Relaxed structures: La2YIn3Te6

Films of La2YIn3Te6 with (010) faces were cut to different thicknesses. Each has the bulk's composition, and bare surfaces. Indices refer to the conventional cell of the ordered crystal (C2/m). On the hexagonal axes of the simpler crystal in which Y and La aren't told apart, (010) is of the type {11-20}. The in-plane lattice was held at the bulk's, and all atoms relaxed.

The (010) surface of La2YIn3Te6 (C2/m), 6.7 Å film, relaxed in HSE06:
12
Lattice="8.5172 -0.0115 0 -2.4222 7.506 0 0 0 17.5128" pbc="T T F"
Te 6.114 1.902 6.549
In 3.047 3.747 6.487
Te -0.019 5.593 6.549
La 0 0 6.68
In 4.259 -0.006 8.756
Te 1.398 1.935 8.756
Y -1.211 3.753 8.756
Te 4.697 5.559 8.756
La 0 0 10.833
Te 6.114 1.902 10.963
In 3.047 3.747 11.026
Te -0.019 5.593 10.963

The (010) surface of La2YIn3Te6 (C2/m), 6.7 Å film, relaxed in PBEsol:
12
Lattice="8.3615 0.0001 0 -2.3679 7.3382 0 0 0 17.5128" pbc="T T F"
Te 5.935 1.863 6.607
In 2.997 3.669 6.562
Te 0.058 5.476 6.607
La 0 0 6.669
In 4.181 0 8.756
Te 1.41 1.875 8.756
Y -1.184 3.669 8.756
Te 4.584 5.463 8.756
La 0 0 10.844
Te 5.935 1.863 10.906
Te 0.058 5.476 10.906
In 2.997 3.669 10.95

The (010) surface of La2YIn3Te6 (C2/m), 6.7 Å film, relaxed in r2SCAN:
12
Lattice="8.4873 -0.0265 0 -2.4269 7.523 0 0 0 17.5128" pbc="T T F"
In 3.03 3.748 6.51
Te 6.072 1.885 6.558
Te -0.012 5.611 6.558
La 0 0 6.658
In 4.244 -0.013 8.756
Te 1.409 1.949 8.756
Y -1.213 3.762 8.756
Te 4.651 5.548 8.756
La 0 0 10.855
Te 6.072 1.885 10.955
In 3.03 3.748 11.003
Te -0.012 5.611 10.955

The (010) surface of La2YIn3Te6 (C2/m), 13.3 Å film, relaxed in HSE06:
24
Lattice="8.5172 -0.0115 0 -2.4222 7.506 0 0 0 24.183" pbc="T T F"
Te 6.063 1.887 6.457
In 3.047 3.747 6.489
Te 0.032 5.608 6.457
La 0 0 6.677
In 4.259 -0.006 8.448
Y -1.211 3.753 8.537
Te 1.352 1.926 8.678
Te 4.742 5.569 8.678
Te 6.004 1.989 10.858
Te 0.091 5.506 10.858
La 0 0 11.044
In 3.047 3.747 11.156
In 4.259 -0.006 13.027
La -1.211 3.753 13.139
Te 1.302 1.753 13.325
Te 4.793 5.742 13.325
Te 5.954 1.816 15.505
Te 0.141 5.679 15.505
Y 0 0 15.646
In 3.047 3.747 15.735
La -1.211 3.753 17.506
In 4.259 -0.006 17.694
Te 1.244 1.855 17.726
Te 4.851 5.64 17.726

The (010) surface of La2YIn3Te6 (C2/m), 13.3 Å film, relaxed in PBEsol:
24
Lattice="8.3615 0.0001 0 -2.3679 7.3382 0 0 0 24.183" pbc="T T F"
Te 5.899 1.855 6.604
In 2.997 3.669 6.612
Te 0.094 5.483 6.604
La 0 0 6.734
In 4.181 0 8.576
Y -1.184 3.669 8.65
Te 1.374 1.879 8.749
Te 4.619 5.459 8.749
Te 5.838 1.93 10.896
Te 0.155 5.408 10.896
La 0 0 11.049
In 2.997 3.669 11.14
In 4.181 0 13.043
La -1.184 3.669 13.134
Te 1.339 1.739 13.287
Te 4.654 5.599 13.287
Te 5.803 1.79 15.434
Te 0.19 5.548 15.434
Y 0 0 15.534
In 2.997 3.669 15.607
La -1.184 3.669 17.449
In 4.181 0 17.571
Te 1.278 1.814 17.579
Te 4.716 5.524 17.579

The (010) surface of La2YIn3Te6 (C2/m), 13.3 Å film, relaxed in r2SCAN:
24
Lattice="8.4873 -0.0265 0 -2.4269 7.523 0 0 0 24.183" pbc="T T F"
Te 6.018 1.871 6.467
In 3.03 3.748 6.493
Te 0.043 5.626 6.467
La 0 0 6.633
In 4.244 -0.013 8.459
Y -1.213 3.762 8.54
Te 1.36 1.933 8.657
Te 4.701 5.563 8.657
Te 5.969 1.981 10.866
Te 0.092 5.516 10.866
La 0 0 11.024
In 3.03 3.748 11.148
In 4.244 -0.013 13.035
La -1.213 3.762 13.159
Te 1.305 1.755 13.317
Te 4.755 5.742 13.317
Te 5.914 1.802 15.526
Te 0.146 5.695 15.526
Y 0 0 15.643
In 3.03 3.748 15.724
La -1.213 3.762 17.55
In 4.244 -0.013 17.69
Te 1.256 1.864 17.716
Te 4.804 5.632 17.716

The (010) surface of La2YIn3Te6 (C2/m), 20.0 Å film, relaxed in HSE06:
36
Lattice="8.5172 -0.0115 0 -2.4222 7.506 0 0 0 30.8532" pbc="T T F"
Te 6.067 1.888 6.385
In 3.047 3.747 6.397
Te 0.028 5.607 6.385
La 0 0 6.585
In 4.259 -0.006 8.394
Y -1.211 3.753 8.485
Te 1.355 1.921 8.597
Te 4.74 5.573 8.597
Te 6.017 1.99 10.789
Te 0.078 5.505 10.789
La 0 0 10.935
In 3.047 3.747 10.985
In 4.259 -0.006 13.072
La -1.211 3.753 13.139
Te 1.333 1.76 13.235
Te 4.762 5.735 13.235
Y 0 0 15.427
Te 6.004 1.836 15.427
In 3.047 3.747 15.427
Te 0.091 5.659 15.427
Te 1.333 1.76 17.618
Te 4.762 5.735 17.618
La -1.211 3.753 17.714
In 4.259 -0.006 17.781
La 0 0 19.918
In 3.047 3.747 19.868
Te 6.017 1.99 20.064
Te 0.078 5.505 20.064
Te 1.355 1.921 22.257
Te 4.74 5.573 22.257
Y -1.211 3.753 22.368
In 4.259 -0.006 22.459
La 0 0 24.268
Te 6.067 1.888 24.468
In 3.047 3.747 24.456
Te 0.028 5.607 24.468

The (010) surface of La2YIn3Te6 (C2/m), 20.0 Å film, relaxed in PBEsol:
36
Lattice="8.3615 0.0001 0 -2.3679 7.3382 0 0 0 30.8532" pbc="T T F"
Te 5.903 1.855 6.606
In 2.997 3.669 6.603
Te 0.091 5.483 6.606
La 0 0 6.721
In 4.181 0 8.595
Te 1.376 1.876 8.745
Y -1.184 3.669 8.668
Te 4.617 5.462 8.745
Te 5.849 1.931 10.902
Te 0.144 5.408 10.902
La 0 0 11.021
In 2.997 3.669 11.08
In 4.181 0 13.131
La -1.184 3.669 13.197
Te 1.361 1.739 13.281
Te 4.633 5.599 13.281
Y 0 0 15.427
Te 5.841 1.787 15.427
In 2.997 3.669 15.427
Te 0.152 5.551 15.427
Te 1.361 1.739 17.572
Te 4.633 5.599 17.572
In 4.181 0 17.722
La -1.184 3.669 17.657
La 0 0 19.832
In 2.997 3.669 19.773
Te 5.849 1.931 19.951
Te 0.144 5.408 19.951
Te 1.376 1.876 22.108
Te 4.617 5.462 22.108
Y -1.184 3.669 22.185
In 4.181 0 22.258
La 0 0 24.132
Te 5.903 1.855 24.247
Te 0.091 5.483 24.247
In 2.997 3.669 24.25

The (010) surface of La2YIn3Te6 (C2/m), 20.0 Å film, relaxed in r2SCAN:
36
Lattice="8.4873 -0.0265 0 -2.4269 7.523 0 0 0 30.8532" pbc="T T F"
Te 6.022 1.871 6.385
In 3.03 3.748 6.398
Te 0.038 5.625 6.385
La 0 0 6.537
In 4.244 -0.013 8.397
Y -1.213 3.762 8.477
Te 1.362 1.929 8.572
Te 4.698 5.568 8.572
Te 5.982 1.979 10.785
Te 0.078 5.518 10.785
La 0 0 10.915
In 3.03 3.748 10.973
In 4.244 -0.013 13.077
La -1.213 3.762 13.138
Te 1.338 1.762 13.228
Te 4.723 5.734 13.228
Y 0 0 15.427
Te 5.964 1.823 15.427
In 3.03 3.748 15.427
Te 0.096 5.674 15.427
Te 1.338 1.762 17.626
Te 4.723 5.734 17.626
La -1.213 3.762 17.716
In 4.244 -0.013 17.777
La 0 0 19.938
In 3.03 3.748 19.881
Te 5.982 1.979 20.069
Te 0.078 5.518 20.069
Te 1.362 1.929 22.282
Te 4.698 5.568 22.282
Y -1.213 3.762 22.376
In 4.244 -0.013 22.457
La 0 0 24.316
Te 6.022 1.871 24.468
In 3.03 3.748 24.455
Te 0.038 5.625 24.468
